Computed properties of Cr5S4 (I4/m)

This crystal was derived from V5S4 (I4/m) by replacing V by Cr.

Structure relaxed by r2SCAN in our DFT code. Relaxed separately: PBEsol (our DFT code), the machine-learned potential PET-OMat-S and r2SCAN+rVV10 (our DFT code).

Computing times, on virtual CPUs of a shared AMD EPYC server
Method | k-points | One run
r2SCAN (our DFT code) | 10×10×10 | 2.2 min on 2 CPUs
PBEsol (our DFT code) | 10×10×10 | 2.2 min on 1 CPU
r2SCAN+rVV10 (our DFT code) | 10×10×10 | 95 s on 2 CPUs
PET-OMat-S | n/a | under 1 s on 1 CPU
PBEsol+DMFT (w2dynamics) | 10×10×10 | not given
One run is the wall time to compute the 9-atom cell from scratch, at fixed geometry with those k-points, plus any analysis of its bands, orbitals and charges, which differs between methods. DMFT's k-points and times are for primitive cells, which can have fewer atoms, and one run covers its bands and all the iterations of its loop.

r2SCAN tends to overstate a metal's moments. The formation energy's elemental references include the S8 molecule. The density of states is a broadened average over interpolated bands, and can be 20% or more from the value at the Fermi level itself. Bulk Cr5S4 was computed with parallel spins. At its relaxed geometry under PBEsol, the lower of two antiparallel starts ends about 25 meV per magnetic atom lower, so the moment, gap and stability given are not the ground state's. That test may not hold for r2SCAN, which finds much larger moments.

data_Cr5S4
_symmetry_space_group_name_H-M 'I4/m'
_symmetry_Int_Tables_number 87
_cell_length_a 9.39
_cell_length_b 9.39
_cell_length_c 3.619
_cell_angle_alpha 90
_cell_angle_beta 90
_cell_angle_gamma 90
loop_
_atom_site_label
_atom_site_fract_x
_atom_site_fract_y
_atom_site_fract_z
S1 0.0738 0.2453 0
Cr1 0 0 0
Cr2 0.2954 0.3956 0

Formation energy (eV/atom): PBEsol gives −0.591, PET-OMat-S gives −0.437
Spin moment per atom (μB): PBEsol gives 0.23, r2SCAN+rVV10 gives 2.21
Volume per atom (Å³): PBEsol gives 12.65, PET-OMat-S gives 13.44
Bulk modulus (GPa): PBEsol gives 133, PET-OMat-S gives 64
Density of states at E_F (states/eV per atom): PBEsol gives 0.91, r2SCAN+rVV10 gives 0.54
Shear modulus (GPa): PBEsol gives 90, PET-OMat-S gives 81

Local-orbital LDA in the program CP2K has no result, as it didn't converge within the allowed steps. The hybrid HSE06 in our DFT code has no result, as its electronic state failed the program's own checks. Dynamical mean-field theory (PBEsol+DMFT in w2dynamics; U = 4.5 eV and J = 0.7 eV on Cr d; a static U of 3 eV on S p) describes the paramagnet at 600 K. Such results depend on U and J, and some true Mott insulators stay metals. The paramagnet is a bad metal, in which d electrons of Cr scatter too strongly to form quasiparticles, so it has no mass enhancement. It has unscreened d moments of up to 4.1 μB.

At 0 K, r2SCAN finds no imaginary vibration at the zone centre.